Relaxed structures from a DFT study of Re on Hf's site in HfO2 (P21/c)

They can include metastable forms and reference structures, such as a clean host or a free molecule. Learned potentials proposed many of the starting structures, and made any amorphous part.

A periodic cell (Hf47O96Re, charge +2, atomic moments summing to 1 μB), relaxed in r2SCAN:
144
Lattice="-4.249 10.3634 -5.2171 -4.249 -10.3634 -5.2171 -6.8419 0 10.4537" pbc="T T T"
Re -7.595 0.257 -8.897
O -9.082 1.28 -8.012
O -8.647 -1.27 -7.719
O -6.908 0.841 -7.11
O -6.863 -4.305 -7.012
Hf -10.282 -0.238 -6.716
Hf -8.032 -2.798 -6.283
Hf -8.048 2.416 -6.269
O -6.32 -1.701 -6.026
O -6.316 3.446 -6.021
O -9.603 1.264 -5.357
O -4.439 -9.152 -5.264
O -4.496 -3.931 -5.33
O -4.508 1.25 -5.333
O -4.483 6.47 -5.32
O -9.127 -1.257 -5.094
O -7.292 -3.454 -4.41
O -7.275 1.695 -4.437
O -7.283 6.911 -4.392
Hf -5.611 -7.526 -4.14
Hf -10.694 -2.374 -4.11
Hf -5.575 -2.379 -4.117
Hf -5.578 2.814 -4.114
Hf -5.578 8.002 -4.102
Hf -8.483 -4.956 -3.683
Hf -3.36 -4.971 -3.686
Hf -8.465 0.21 -3.684
Hf -3.358 0.215 -3.681
Hf -8.473 5.405 -3.67
Hf -3.363 5.4 -3.679
O -6.76 -6.038 -3.409
O -11.878 -0.87 -3.388
O -6.745 -0.873 -3.403
O -6.756 4.312 -3.403
O -4.918 -3.852 -2.713
O -10.045 -3.845 -2.703
O -10.036 1.331 -2.722
O -4.918 1.339 -2.714
O -4.921 6.55 -2.7
O -4.473 -6.545 -2.483
O -9.553 -1.332 -2.481
O -4.431 -1.338 -2.476
O -9.561 3.846 -2.471
O -4.442 3.859 -2.479
O -7.73 -4.304 -1.793
O -2.611 -4.319 -1.795
O -12.85 0.88 -1.766
O -7.721 0.875 -1.801
O -2.606 0.876 -1.794
O -7.731 6.056 -1.788
Hf -6.024 -5.388 -1.508
Hf -11.121 -0.211 -1.514
Hf -6.009 -0.22 -1.509
Hf -6.016 4.968 -1.503
Hf -8.897 -2.798 -1.071
Hf -3.779 -2.807 -1.065
Hf -8.896 2.37 -1.077
Hf -3.802 2.377 -1.075
Hf -8.917 7.552 -1.067
O -7.192 -6.893 -0.783
O -12.296 -1.716 -0.776
O -7.184 -1.716 -0.786
O -2.014 -1.73 -0.78
O -2.059 3.449 -0.801
O -7.189 3.463 -0.788
O -7.195 8.645 -0.783
O -10.488 -3.907 -0.091
O -5.345 -3.924 -0.102
O -10.491 1.263 -0.095
O -5.356 1.256 -0.101
O -10.478 6.431 -0.098
O -5.359 6.441 -0.098
O -9.995 -6.428 0.13
O -4.865 -6.441 0.129
O -9.993 -1.251 0.135
O -4.864 -1.259 0.134
O -9.995 3.924 0.145
O -4.873 3.924 0.13
O -8.165 -8.648 0.824
O -13.266 -3.465 0.83
O -8.159 -3.465 0.818
O -8.17 1.719 0.819
O -3.038 1.712 0.811
O -8.164 6.908 0.823
O -13.355 1.636 0.878
Hf -6.45 -7.559 1.1
Hf -11.549 -2.414 1.072
Hf -6.444 -2.372 1.103
Hf -11.502 2.829 1.128
Hf -6.445 2.806 1.102
Hf -9.328 -4.964 1.539
Hf -9.334 0.217 1.535
Hf -4.229 0.217 1.543
Hf -9.326 5.409 1.541
O -7.63 -6.07 1.84
O -12.904 -0.85 1.789
O -7.636 -0.88 1.83
O -2.508 -0.876 1.836
O -12.753 4.263 1.845
O -7.619 4.312 1.823
O -10.901 -3.853 2.51
O -5.802 -3.851 2.513
O -10.942 1.324 2.507
O -5.795 1.331 2.513
O -10.907 6.504 2.514
O -10.424 -6.517 2.737
O -10.525 -1.333 2.721
O -5.315 -1.332 2.749
O -10.419 3.839 2.741
O -5.307 3.848 2.739
O -10.432 9.026 2.78
O -8.603 -4.325 3.441
O -8.622 0.857 3.433
O -3.459 0.892 3.418
O -8.59 6.057 3.433
Hf -11.993 -5.391 3.709
Hf -6.885 -5.408 3.717
Hf -11.967 -0.213 3.748
Hf -6.887 -0.218 3.717
Hf -11.983 4.974 3.723
Hf -6.87 4.962 3.707
Hf -9.786 -7.965 4.11
Hf -9.773 -2.818 4.154
Hf -9.765 2.375 4.159
Hf -4.659 2.375 4.151
Hf -9.748 7.544 4.151
O -8.069 -1.724 4.435
O -8.057 3.46 4.428
O -8.071 -6.931 4.477
O -6.232 1.255 5.126
O -10.849 -6.456 5.358
O -10.849 -1.255 5.356
O -5.755 -1.259 5.366
O -10.864 3.935 5.357
O -10.76 9.19 5.458
O -9.029 -3.477 6.042
O -9.039 1.724 6.044
Hf -7.313 -2.385 6.325
Hf -7.318 2.811 6.312
Hf -5.09 0.215 6.766
O -8.488 4.315 7.043
O -8.484 -0.875 7.051
O -6.672 1.343 7.749
Hf -7.751 -0.214 8.921

A periodic cell (Hf23O48Re, charge -2, atomic moments summing to 1 μB), relaxed in r2SCAN:
72
Lattice="5.9776 -5.1817 -5.2301 5.9776 5.1817 -5.2301 3.3847 0 10.4407" pbc="T T T"
O 8.432 0.808 -6.987
Hf 10.241 -0.228 -6.772
Hf 7.323 -2.868 -6.281
Hf 7.306 2.389 -6.298
O 9.036 -1.76 -6.021
O 10.863 1.222 -5.313
O 11.36 -1.277 -5.109
O 6.243 -1.241 -5.113
O 6.218 3.934 -5.149
O 8.032 -3.459 -4.385
O 8.04 1.737 -4.402
Hf 9.72 -2.411 -4.15
Hf 9.771 2.81 -4.142
Hf 6.879 0.211 -3.707
Hf 11.984 0.201 -3.704
Re 6.864 -4.97 -3.389
O 8.613 -0.85 -3.424
O 5.306 1.305 -2.737
O 10.412 1.328 -2.722
O 5.053 -3.794 -2.642
O 5.833 -1.335 -2.513
O 10.905 -1.349 -2.49
O 5.811 3.746 -2.486
O 2.524 0.834 -1.819
O 7.62 0.848 -1.8
O 12.725 0.853 -1.824
O 7.736 -4.245 -1.664
Hf 4.24 -0.251 -1.544
Hf 9.339 -0.234 -1.524
Hf 14.487 -0.202 -1.533
Hf 6.423 -2.844 -1.121
Hf 6.441 2.342 -1.078
O 3.08 -1.766 -0.828
O 8.161 -1.719 -0.802
O 8.168 3.441 -0.814
O 4.89 1.224 -0.123
O 9.982 1.243 -0.119
O 5.385 -1.275 0.097
O 10.482 -1.266 0.123
O 7.178 -3.46 0.828
O 7.202 1.702 0.809
O 12.289 1.7 0.793
Hf 8.908 -2.4 1.072
Hf 8.912 2.805 1.076
Hf 6.023 0.196 1.516
Hf 11.131 0.202 1.548
O 2.686 -0.877 1.792
O 7.748 -0.88 1.8
O 12.83 -0.902 1.819
O 7.734 4.296 1.8
O 9.593 -3.893 2.429
O 4.472 1.315 2.485
O 9.549 1.326 2.485
O 4.993 -1.355 2.716
O 10.032 -1.377 2.73
O 10.062 3.827 2.696
O 6.779 0.873 3.402
Hf 3.387 -0.245 3.669
Hf 8.488 -0.241 3.7
Hf 5.595 -2.833 4.14
Hf 5.603 2.365 4.134
O 7.266 -1.691 4.418
O 7.288 3.488 4.416
O 9.005 -3.799 4.931
O 4.056 1.246 5.09
O 9.125 1.253 5.095
O 4.503 -1.268 5.323
O 6.365 1.711 6.009
Hf 8.1 -2.44 6.286
Hf 8.094 2.853 6.286
Hf 5.196 0.205 6.72
O 6.893 -0.9 7.013

A periodic cell (Hf23O48Re, charge +3), relaxed in HSE06:
72
Lattice="5.9776 -5.1817 -5.2301 5.9776 5.1817 -5.2301 3.3847 0 10.4407" pbc="T T T"
O 8.526 0.895 -7.059
Hf 10.17 -0.276 -6.735
Hf 7.351 2.341 -6.34
O 8.997 -1.759 -5.968
O 10.832 1.281 -5.398
O 6.214 -1.253 -5.13
O 11.324 -1.26 -5.122
O 6.308 4.11 -4.92
O 8.05 1.733 -4.418
O 7.945 -3.611 -4.323
Hf 9.786 2.75 -4.193
Hf 9.84 -2.362 -4.107
Hf 6.877 0.207 -3.697
Hf 12.009 0.218 -3.734
O 8.574 -0.927 -3.421
O 5.437 -3.95 -2.875
O 10.43 1.311 -2.771
O 5.313 1.35 -2.707
O 5.748 -1.368 -2.516
O 10.932 -1.347 -2.523
O 5.857 3.928 -2.514
O 7.523 -4.391 -1.922
O 12.735 0.899 -1.854
O 7.62 0.848 -1.819
O 2.486 0.896 -1.776
Hf 14.413 -0.187 -1.575
Hf 4.205 -0.194 -1.52
Hf 9.347 -0.216 -1.547
Hf 6.447 -2.753 -1.084
Hf 6.476 2.368 -1.09
O 8.176 -1.752 -0.838
O 3.037 -1.697 -0.774
O 8.172 3.467 -0.831
O 4.855 1.26 -0.093
O 9.993 1.263 -0.143
O 5.373 -1.268 0.102
O 10.474 -1.255 0.089
O 7.205 -3.491 0.735
O 7.18 1.722 0.787
O 12.317 1.7 0.758
Hf 8.896 -2.364 1.069
Hf 8.907 2.791 1.083
Re 0.895 0.247 1.516
Hf 6.002 0.22 1.516
Hf 11.131 0.21 1.488
O 7.704 -0.882 1.802
O 2.383 -0.78 1.755
O 7.737 4.311 1.799
O 12.83 -0.911 1.853
O 9.532 -3.825 2.502
O 4.39 1.321 2.509
O 9.579 1.32 2.472
O 4.778 -1.329 2.688
O 10.039 -1.323 2.702
O 10.023 3.851 2.782
O 6.734 0.878 3.4
Hf 8.462 -0.185 3.673
Hf 3.372 -0.193 3.755
Hf 5.557 -2.803 4.118
Hf 10.65 -2.764 4.068
Hf 5.599 2.388 4.151
O 7.286 -1.707 4.404
O 7.374 3.461 4.453
O 4.015 1.255 5.114
O 9.145 1.306 5.099
O 9.194 -3.956 5.157
O 4.491 -1.251 5.348
O 6.316 1.729 6.043
Hf 7.994 -2.329 6.261
Hf 8.017 2.784 6.337
Hf 5.132 0.217 6.773
O 6.841 -0.86 7.038

A periodic cell (Hf23O48Re, charge +2, net moment 1 μB), relaxed in HSE06:
72
Lattice="5.9776 -5.1817 -5.2301 5.9776 5.1817 -5.2301 3.3847 0 10.4407" pbc="T T T"
O 8.508 0.897 -7.057
Hf 10.171 -0.248 -6.745
Hf 7.279 -2.781 -6.352
Hf 7.33 2.367 -6.321
O 9.003 -1.749 -5.987
O 10.835 1.278 -5.381
O 6.214 -1.263 -5.12
O 11.322 -1.257 -5.121
O 6.323 4.033 -4.983
O 7.955 -3.571 -4.368
O 8.06 1.699 -4.432
Hf 9.758 2.773 -4.177
Hf 9.814 -2.366 -4.116
Hf 6.873 0.209 -3.701
Hf 12.003 0.217 -3.721
O 8.569 -0.926 -3.415
O 5.405 -3.92 -2.816
O 10.427 1.319 -2.761
O 5.314 1.357 -2.717
O 5.756 -1.354 -2.509
O 10.919 -1.347 -2.519
O 5.837 3.921 -2.52
O 7.554 -4.355 -1.931
O 2.491 0.89 -1.787
O 7.62 0.861 -1.821
O 12.744 0.887 -1.838
Hf 14.439 -0.207 -1.551
Hf 4.209 -0.196 -1.526
Hf 9.34 -0.218 -1.543
Hf 6.432 -2.763 -1.086
Hf 6.463 2.375 -1.094
O 3.049 -1.708 -0.791
O 8.164 -1.744 -0.829
O 8.161 3.478 -0.825
O 4.857 1.262 -0.103
O 9.988 1.262 -0.139
O 5.364 -1.262 0.107
O 10.469 -1.256 0.095
O 7.203 -3.493 0.74
O 7.18 1.725 0.787
O 12.308 1.708 0.767
Hf 8.896 -2.367 1.071
Hf 8.906 2.802 1.08
Hf 6.007 0.221 1.514
Hf 11.122 0.215 1.501
Re 0.911 0.268 1.536
O 7.707 -0.883 1.805
O 12.827 -0.895 1.834
O 2.414 -0.836 1.76
O 7.733 4.308 1.807
O 9.539 -3.83 2.506
O 4.407 1.322 2.499
O 9.564 1.329 2.48
O 4.811 -1.33 2.694
O 10.036 -1.325 2.711
O 10.03 3.852 2.753
O 6.737 0.871 3.403
Hf 3.371 -0.205 3.723
Hf 8.464 -0.194 3.684
Hf 5.563 -2.809 4.121
Hf 5.595 2.383 4.149
O 7.294 -1.723 4.408
O 7.354 3.46 4.439
O 4.007 1.253 5.104
O 9.135 1.29 5.101
O 9.182 -3.974 5.179
O 4.493 -1.25 5.337
O 6.321 1.733 6.035
Hf 8.006 -2.348 6.281
Hf 8.043 2.816 6.325
Hf 5.141 0.223 6.758
O 6.849 -0.861 7.03

A periodic cell (Hf23O48Re, charge +1, net moment 2 μB), relaxed in HSE06:
72
Lattice="5.9776 -5.1817 -5.2301 5.9776 5.1817 -5.2301 3.3847 0 10.4407" pbc="T T T"
O 8.489 0.88 -7.039
Hf 10.183 -0.222 -6.75
Hf 7.303 -2.814 -6.303
Hf 7.314 2.378 -6.318
O 9.012 -1.741 -6.017
O 10.835 1.276 -5.362
O 6.212 -1.264 -5.109
O 11.32 -1.257 -5.131
O 6.274 3.986 -5.062
O 8.014 -3.525 -4.4
O 8.046 1.72 -4.426
Hf 9.746 2.803 -4.161
Hf 9.759 -2.389 -4.132
Hf 6.871 0.217 -3.701
Hf 11.988 0.21 -3.716
O 8.58 -0.883 -3.424
O 5.343 -3.884 -2.764
O 10.425 1.332 -2.751
O 5.309 1.368 -2.721
O 5.769 -1.334 -2.5
O 10.903 -1.344 -2.515
O 5.847 3.916 -2.539
O 7.583 -4.309 -1.932
O 2.5 0.879 -1.81
O 7.617 0.872 -1.818
O 12.741 0.878 -1.829
Hf 4.213 -0.199 -1.524
Hf 9.335 -0.217 -1.541
Hf 14.449 -0.218 -1.543
Hf 6.43 -2.779 -1.091
Hf 6.454 2.382 -1.091
O 3.054 -1.719 -0.808
O 8.158 -1.73 -0.818
O 8.156 3.486 -0.82
O 4.874 1.26 -0.112
O 9.987 1.258 -0.134
O 5.36 -1.26 0.112
O 10.467 -1.26 0.103
O 7.2 -3.497 0.75
O 7.189 1.721 0.784
O 12.297 1.715 0.784
Hf 8.899 -2.375 1.079
Hf 8.909 2.807 1.076
Hf 6.012 0.222 1.514
Hf 11.12 0.21 1.513
Re 0.875 0.227 1.563
O 7.712 -0.888 1.805
O 12.838 -0.885 1.819
O 2.492 -0.826 1.761
O 7.725 4.301 1.81
O 9.541 -3.842 2.516
O 4.43 1.327 2.497
O 9.559 1.331 2.482
O 4.847 -1.328 2.706
O 10.038 -1.337 2.722
O 10.035 3.848 2.725
O 6.745 0.865 3.405
Hf 3.361 -0.201 3.695
Hf 8.472 -0.212 3.688
Hf 5.571 -2.81 4.127
Hf 5.585 2.377 4.137
O 7.304 -1.738 4.409
O 7.324 3.456 4.42
O 3.999 1.253 5.102
O 9.127 1.272 5.098
O 9.171 -3.993 5.207
O 4.494 -1.25 5.328
O 6.318 1.73 6.023
Hf 8.022 -2.362 6.301
Hf 8.044 2.819 6.303
Hf 5.144 0.222 6.748
O 6.858 -0.861 7.022

A periodic cell (Hf23O48Re, net moment 3 μB), relaxed in HSE06:
72
Lattice="5.9776 -5.1817 -5.2301 5.9776 5.1817 -5.2301 3.3847 0 10.4407" pbc="T T T"
O 8.474 0.875 -7.019
Hf 10.174 -0.23 -6.746
Hf 7.27 -2.84 -6.313
Hf 7.306 2.403 -6.308
O 8.999 -1.745 -6.005
O 10.845 1.253 -5.365
O 11.305 -1.276 -5.118
O 6.217 -1.221 -5.114
O 6.238 4.041 -5.071
O 7.968 -3.549 -4.394
O 8.04 1.738 -4.414
Hf 9.78 2.783 -4.156
Hf 9.711 -2.415 -4.139
Hf 6.866 0.226 -3.703
Hf 11.983 0.195 -3.72
O 8.575 -0.882 -3.421
O 5.335 -3.9 -2.768
O 10.407 1.319 -2.749
O 5.309 1.356 -2.724
O 10.889 -1.351 -2.514
O 5.789 -1.344 -2.505
O 5.843 3.861 -2.492
O 7.651 -4.307 -1.812
O 2.505 0.867 -1.814
O 7.613 0.861 -1.805
O 12.707 0.864 -1.842
Hf 4.215 -0.218 -1.537
Hf 9.337 -0.219 -1.537
Hf 14.457 -0.174 -1.536
Hf 6.435 -2.794 -1.102
Hf 6.448 2.362 -1.071
O 3.062 -1.729 -0.805
O 8.163 -1.732 -0.818
O 8.164 3.468 -0.81
O 4.872 1.241 -0.111
O 9.984 1.255 -0.125
O 5.374 -1.271 0.105
O 10.472 -1.254 0.107
O 7.181 -3.473 0.779
O 7.19 1.716 0.798
O 12.293 1.713 0.795
Hf 8.902 -2.379 1.073
Hf 8.905 2.813 1.089
Hf 6.012 0.211 1.518
Hf 11.118 0.214 1.523
Re 0.971 0.119 1.728
O 2.644 -0.877 1.806
O 7.727 -0.878 1.804
O 12.833 -0.886 1.83
O 7.721 4.307 1.799
O 9.575 -3.861 2.438
O 4.438 1.314 2.492
O 9.561 1.336 2.488
O 4.93 -1.348 2.722
O 10.026 -1.344 2.722
O 10.039 3.852 2.724
O 6.759 0.889 3.395
Hf 3.414 -0.231 3.722
Hf 8.469 -0.209 3.696
Hf 5.588 -2.818 4.137
Hf 5.596 2.386 4.129
O 7.255 -1.673 4.425
O 7.313 3.483 4.42
O 8.989 -3.782 4.942
O 4.033 1.256 5.088
O 9.124 1.298 5.097
O 4.495 -1.258 5.34
O 6.343 1.733 6.013
Hf 8.064 -2.403 6.278
Hf 8.057 2.843 6.291
Hf 5.178 0.219 6.734
O 6.876 -0.876 7.024

A periodic cell (Hf23O48Re, charge -1, net moment 2 μB), relaxed in HSE06:
72
Lattice="5.9776 -5.1817 -5.2301 5.9776 5.1817 -5.2301 3.3847 0 10.4407" pbc="T T T"
O 8.455 0.854 -7.023
Hf 10.202 -0.218 -6.771
Hf 7.299 -2.846 -6.315
Hf 7.304 2.404 -6.32
O 9.014 -1.739 -6.037
O 10.855 1.241 -5.35
O 11.322 -1.274 -5.125
O 6.228 -1.229 -5.123
O 6.234 4 -5.133
O 8.021 -3.517 -4.443
O 8.039 1.74 -4.427
Hf 9.706 -2.415 -4.168
Hf 9.778 2.802 -4.158
Hf 6.874 0.224 -3.72
Hf 11.979 0.2 -3.725
O 8.591 -0.868 -3.436
O 5.312 1.338 -2.751
O 5.231 -3.863 -2.709
O 10.411 1.329 -2.746
O 5.808 -1.341 -2.521
O 10.896 -1.341 -2.514
O 5.808 3.818 -2.489
O 7.63 -4.308 -1.792
O 2.517 0.858 -1.841
O 7.617 0.861 -1.819
O 12.717 0.866 -1.848
Hf 4.227 -0.226 -1.556
Hf 9.338 -0.22 -1.545
Hf 14.468 -0.184 -1.55
Hf 6.428 -2.808 -1.116
Hf 6.444 2.363 -1.095
O 3.073 -1.741 -0.829
O 8.167 -1.733 -0.832
O 8.165 3.461 -0.821
O 4.886 1.238 -0.136
O 9.986 1.254 -0.134
O 5.381 -1.269 0.09
O 10.472 -1.256 0.099
O 7.183 -3.467 0.782
O 7.193 1.715 0.791
O 12.293 1.715 0.787
Hf 8.903 -2.383 1.059
Hf 8.905 2.813 1.069
Hf 6.013 0.21 1.504
Hf 11.117 0.215 1.519
Re 0.952 0.136 1.713
O 2.688 -0.888 1.798
O 7.734 -0.875 1.788
O 12.828 -0.878 1.802
O 7.725 4.307 1.787
O 9.585 -3.869 2.421
O 4.451 1.323 2.477
O 9.553 1.34 2.476
O 4.965 -1.344 2.717
O 10.027 -1.35 2.711
O 10.049 3.849 2.692
O 6.767 0.888 3.384
Hf 3.391 -0.232 3.677
Hf 8.476 -0.219 3.685
Hf 5.593 -2.818 4.129
Hf 5.597 2.384 4.116
O 7.265 -1.679 4.414
O 7.301 3.49 4.405
O 8.999 -3.79 4.932
O 4.035 1.257 5.07
O 9.124 1.285 5.082
O 4.493 -1.256 5.315
O 6.351 1.733 5.997
Hf 8.082 -2.419 6.28
Hf 8.074 2.862 6.281
Hf 5.186 0.217 6.709
O 6.885 -0.884 7.005

A periodic cell (Hf23O48Re, charge -2, net moment 1 μB), relaxed in HSE06:
72
Lattice="5.9776 -5.1817 -5.2301 5.9776 5.1817 -5.2301 3.3847 0 10.4407" pbc="T T T"
O 8.453 0.842 -7.006
Hf 10.194 -0.243 -6.73
Hf 7.282 -2.882 -6.303
Hf 7.288 2.4 -6.291
O 8.997 -1.753 -5.991
O 10.841 1.217 -5.334
O 11.287 -1.307 -5.071
O 6.215 -1.235 -5.112
O 6.197 3.967 -5.084
O 7.965 -3.543 -4.439
O 8.045 1.711 -4.428
Hf 9.795 2.771 -4.162
Hf 9.653 -2.445 -4.101
Hf 6.855 0.224 -3.702
Hf 11.968 0.176 -3.699
O 8.555 -0.885 -3.391
O 5.23 -3.864 -2.738
O 5.293 1.325 -2.73
O 10.404 1.32 -2.737
O 10.849 -1.357 -2.47
O 5.799 -1.341 -2.513
O 5.787 3.804 -2.456
O 8.011 -3.719 -1.988
O 12.708 0.894 -1.854
O 2.507 0.845 -1.838
O 7.622 0.916 -1.841
Hf 4.211 -0.251 -1.543
Hf 9.307 -0.221 -1.506
Hf 14.451 -0.195 -1.505
Hf 6.448 -2.855 -1.142
Hf 6.41 2.344 -1.058
O 3.069 -1.776 -0.842
O 8.099 3.5 -0.763
O 8.071 -1.564 -0.68
O 4.863 1.211 -0.123
O 9.967 1.252 -0.124
O 5.367 -1.299 0.1
O 10.464 -1.268 0.132
O 7.223 -3.582 0.703
O 7.208 1.654 0.779
O 12.279 1.695 0.79
Hf 8.902 -2.395 1.065
Hf 8.894 2.813 1.089
Hf 6.015 0.168 1.52
Hf 11.118 0.206 1.539
O 2.678 -0.913 1.715
O 12.811 -0.904 1.847
O 7.694 -0.966 1.88
Re 1.026 0.187 1.946
O 7.679 4.25 1.853
O 9.572 -3.899 2.423
O 4.523 1.303 2.451
O 9.552 1.322 2.49
O 10.022 -1.37 2.726
O 4.93 -1.339 2.728
O 10.023 3.84 2.729
O 6.805 0.902 3.384
Hf 3.205 -0.184 3.577
Hf 8.473 -0.243 3.71
Hf 5.552 -2.792 4.14
Hf 5.587 2.343 4.126
O 7.22 -1.655 4.458
O 7.253 3.511 4.454
O 8.952 -3.763 4.9
O 4.039 1.254 5.074
O 9.114 1.271 5.105
O 4.459 -1.283 5.352
O 6.355 1.695 6
Hf 8.065 -2.423 6.281
Hf 8.067 2.857 6.3
Hf 5.162 0.198 6.699
O 6.861 -0.907 7.025

A periodic cell (Hf23O48Re, charge -3), relaxed in HSE06:
72
Lattice="5.9776 -5.1817 -5.2301 5.9776 5.1817 -5.2301 3.3847 0 10.4407" pbc="T T T"
O 8.453 0.811 -6.996
Hf 10.252 -0.21 -6.743
Hf 7.315 -2.866 -6.31
Hf 7.303 2.416 -6.311
O 9.037 -1.756 -6.056
O 10.796 1.264 -5.279
O 6.172 3.866 -5.251
O 6.259 -1.254 -5.131
O 11.317 -1.284 -5.11
O 8.031 -3.468 -4.446
O 8.013 1.796 -4.378
Hf 9.721 -2.396 -4.156
Hf 9.777 2.851 -4.142
Hf 12.014 0.248 -3.755
Hf 6.876 0.215 -3.717
O 8.618 -0.825 -3.458
Re 7.078 -4.726 -3.11
O 10.395 1.348 -2.714
O 5.326 1.371 -2.75
O 5.166 -3.808 -2.627
O 5.821 -1.305 -2.541
O 10.903 -1.324 -2.514
O 5.848 3.863 -2.494
O 2.526 0.84 -1.846
O 7.588 0.794 -1.781
O 12.696 0.834 -1.819
Hf 4.243 -0.233 -1.562
Hf 9.364 -0.212 -1.544
Hf 14.47 -0.206 -1.55
Hf 6.462 -2.82 -1.089
Hf 6.461 2.38 -1.105
O 7.219 -4.688 -1.039
O 3.091 -1.767 -0.868
O 8.235 -1.811 -0.865
O 8.285 3.298 -0.922
O 4.893 1.246 -0.142
O 10.008 1.234 -0.115
O 5.378 -1.24 0.065
O 10.492 -1.246 0.107
O 12.319 1.719 0.794
O 7.177 1.766 0.806
O 7.1 -3.26 0.989
Hf 8.939 2.814 1.039
Hf 8.918 -2.382 1.081
Hf 6.006 0.214 1.511
Hf 11.158 0.223 1.529
O 7.799 -0.773 1.737
O 2.732 -0.731 1.65
O 7.765 4.349 1.729
O 12.863 -0.872 1.801
O 9.594 -3.871 2.431
O 4.481 1.355 2.478
O 9.577 1.358 2.478
O 10.039 -1.361 2.71
O 4.979 -1.327 2.696
O 10.067 3.856 2.672
O 6.777 0.879 3.396
Hf 3.141 -0.127 3.564
Hf 8.488 -0.22 3.676
Hf 5.576 -2.78 4.115
Hf 5.576 2.368 4.122
O 7.307 -1.71 4.374
O 7.253 3.491 4.388
O 9.027 -3.838 4.953
O 9.128 1.229 5.087
O 4.006 1.263 5.077
O 4.553 -1.297 5.358
O 6.353 1.727 5.992
Hf 8.131 -2.442 6.285
Hf 8.103 2.876 6.264
Hf 5.187 0.195 6.685
O 6.918 -0.875 6.975

A periodic cell (Hf23O48Re, charge -1), relaxed in HSE06:
72
Lattice="5.9776 -5.1817 -5.2301 5.9776 5.1817 -5.2301 3.3847 0 10.4407" pbc="T T T"
O 8.461 0.841 -7.027
Hf 10.216 -0.214 -6.773
Hf 7.336 -2.851 -6.287
Hf 7.306 2.387 -6.327
O 9.03 -1.735 -6.051
O 10.853 1.253 -5.334
O 6.256 3.904 -5.171
O 6.23 -1.269 -5.117
O 11.342 -1.258 -5.13
O 8.063 -3.459 -4.448
O 8.043 1.726 -4.434
Hf 9.73 -2.396 -4.168
Hf 9.744 2.828 -4.157
Re 6.813 -4.958 -3.658
Hf 6.877 0.215 -3.723
Hf 11.981 0.212 -3.714
O 8.606 -0.851 -3.434
O 5.317 1.335 -2.752
O 5.21 -3.849 -2.681
O 10.425 1.346 -2.739
O 5.811 -1.337 -2.514
O 10.906 -1.331 -2.505
O 5.797 3.829 -2.519
O 7.602 -4.28 -1.886
O 2.527 0.857 -1.841
O 7.623 0.876 -1.828
O 12.749 0.882 -1.837
Hf 4.233 -0.222 -1.551
Hf 9.336 -0.216 -1.543
Hf 14.477 -0.219 -1.546
Hf 6.433 -2.814 -1.108
Hf 6.44 2.379 -1.109
O 3.076 -1.746 -0.839
O 8.161 -1.718 -0.816
O 8.156 3.481 -0.823
O 4.892 1.249 -0.139
O 9.988 1.258 -0.138
O 5.367 -1.256 0.1
O 10.469 -1.259 0.104
O 7.206 -3.49 0.765
O 7.201 1.715 0.779
O 12.29 1.719 0.786
Hf 8.911 -2.384 1.071
Hf 8.914 2.816 1.059
Hf 6.02 0.22 1.503
Hf 11.126 0.209 1.523
O 2.583 -0.854 1.768
O 7.722 -0.89 1.796
O 12.821 -0.885 1.801
O 7.725 4.297 1.804
O 9.57 -3.865 2.48
O 4.458 1.338 2.476
O 9.551 1.337 2.473
O 10.031 -1.352 2.717
O 4.908 -1.325 2.706
O 10.056 3.845 2.678
O 6.766 0.874 3.392
Hf 3.34 -0.202 3.641
Hf 8.483 -0.23 3.688
Hf 5.584 -2.807 4.126
Hf 5.594 2.376 4.127
O 7.303 -1.728 4.405
O 7.289 3.492 4.414
O 9.104 -3.944 5.129
O 9.127 1.249 5.083
O 4.013 1.257 5.081
O 4.499 -1.251 5.306
O 6.344 1.726 6
Hf 8.076 -2.416 6.303
Hf 8.083 2.863 6.287
Hf 5.178 0.216 6.715
O 6.887 -0.88 6.999

A periodic cell (Hf23O48Re, charge +3), relaxed in DD-RSH-CAM:
72
Lattice="5.9776 -5.1817 -5.2301 5.9776 5.1817 -5.2301 3.3847 0 10.4407" pbc="T T T"
O 8.539 0.904 -7.079
Hf 10.166 -0.28 -6.727
Hf 7.363 2.334 -6.348
O 8.989 -1.753 -5.949
O 10.845 1.285 -5.405
O 6.202 -1.252 -5.132
O 11.315 -1.263 -5.115
O 6.286 4.123 -4.895
O 8.064 1.714 -4.44
O 7.947 -3.626 -4.329
Hf 9.788 2.742 -4.196
Hf 9.842 -2.36 -4.103
Hf 6.884 0.204 -3.7
Hf 12.013 0.216 -3.732
O 8.569 -0.939 -3.405
O 5.446 -3.961 -2.89
O 10.444 1.309 -2.776
O 5.325 1.343 -2.713
O 5.739 -1.373 -2.514
O 10.923 -1.345 -2.517
O 5.835 3.923 -2.496
O 7.521 -4.381 -1.922
O 12.744 0.916 -1.87
O 2.496 0.908 -1.793
O 7.631 0.863 -1.839
Hf 14.409 -0.183 -1.579
Hf 4.205 -0.194 -1.523
Hf 9.345 -0.213 -1.548
Hf 6.454 -2.746 -1.082
Hf 6.479 2.367 -1.09
O 3.031 -1.686 -0.759
O 8.168 -1.734 -0.818
O 8.163 3.478 -0.813
O 4.864 1.26 -0.095
O 10.005 1.265 -0.148
O 5.365 -1.271 0.106
O 10.466 -1.257 0.093
O 7.214 -3.503 0.721
O 12.328 1.685 0.738
O 7.19 1.709 0.772
Hf 8.894 -2.364 1.068
Hf 8.903 2.789 1.083
Hf 6.006 0.219 1.515
Hf 11.137 0.206 1.486
Re 0.897 0.254 1.512
O 7.695 -0.895 1.82
O 2.362 -0.787 1.775
O 7.728 4.298 1.815
O 12.816 -0.935 1.874
O 9.544 -3.828 2.496
O 4.402 1.321 2.504
O 9.593 1.316 2.465
O 4.758 -1.327 2.686
O 10.027 -1.322 2.705
O 10.013 3.851 2.792
O 6.745 0.895 3.382
Hf 8.458 -0.179 3.672
Hf 3.363 -0.189 3.755
Hf 5.555 -2.798 4.117
Hf 10.656 -2.759 4.062
Hf 5.604 2.388 4.153
O 7.272 -1.689 4.42
O 7.368 3.479 4.471
O 9.205 -3.946 5.144
O 4.024 1.259 5.109
O 9.158 1.315 5.092
O 4.479 -1.254 5.354
O 6.324 1.714 6.026
Hf 7.992 -2.326 6.257
Hf 8.012 2.777 6.341
Hf 5.137 0.214 6.769
O 6.831 -0.875 7.053
